Relaxed structures: VSn3S7Se

In VSn3S7Se, every V atom was replaced by Ti, Nb or W. Each began in the structure of VSn3S7Se, and the atoms and the lattice relaxed within its symmetry.

TiSn3S7Se (P3m1), relaxed in rev-vdW-DF2 (VASP):
{"group": "P3m1", "cell": {"a": 3.642, "c": 23.595}, "sites": [["S", "1a", 0, 0, 0.372], ["S", "1b", "1/3", "2/3", 0.0113], ["S", "1b", "1/3", "2/3", 0.245], ["S", "1b", "1/3", "2/3", 0.4964], ["S", "1b", "1/3", "2/3", 0.7481], ["S", "1c", "2/3", "1/3", 0.1229], ["S", "1c", "2/3", "1/3", 0.6235], ["Se", "1a", 0, 0, 0.8826], ["Sn", "1a", 0, 0, 0.5601], ["Sn", "1c", "2/3", "1/3", 0.3086], ["Sn", "1c", "2/3", "1/3", 0.812], ["Ti", "1a", 0, 0, 0.0674]]}

NbSn3S7Se (P3m1), relaxed in rev-vdW-DF2 (VASP):
{"group": "P3m1", "cell": {"a": 3.626, "c": 23.799}, "sites": [["Nb", "1a", 0, 0, 0.067], ["S", "1a", 0, 0, 0.3732], ["S", "1b", "1/3", "2/3", 0.0069], ["S", "1b", "1/3", "2/3", 0.2468], ["S", "1b", "1/3", "2/3", 0.4968], ["S", "1b", "1/3", "2/3", 0.7473], ["S", "1c", "2/3", "1/3", 0.1269], ["S", "1c", "2/3", "1/3", 0.6233], ["Se", "1a", 0, 0, 0.8809], ["Sn", "1a", 0, 0, 0.5602], ["Sn", "1c", "2/3", "1/3", 0.3101], ["Sn", "1c", "2/3", "1/3", 0.8108]]}

WSn3S7Se (P3m1), unstable to distortion according to a learned potential, relaxed in rev-vdW-DF2 (VASP):
{"group": "P3m1", "cell": {"a": 3.601, "c": 23.75}, "sites": [["S", "1a", 0, 0, 0.3719], ["S", "1b", "1/3", "2/3", 0.0094], ["S", "1b", "1/3", "2/3", 0.2445], ["S", "1b", "1/3", "2/3", 0.4962], ["S", "1b", "1/3", "2/3", 0.7485], ["S", "1c", "2/3", "1/3", 0.1248], ["S", "1c", "2/3", "1/3", 0.6236], ["Se", "1a", 0, 0, 0.883], ["Sn", "1a", 0, 0, 0.56], ["Sn", "1c", "2/3", "1/3", 0.3083], ["Sn", "1c", "2/3", "1/3", 0.8125], ["W", "1a", 0, 0, 0.0672]]}
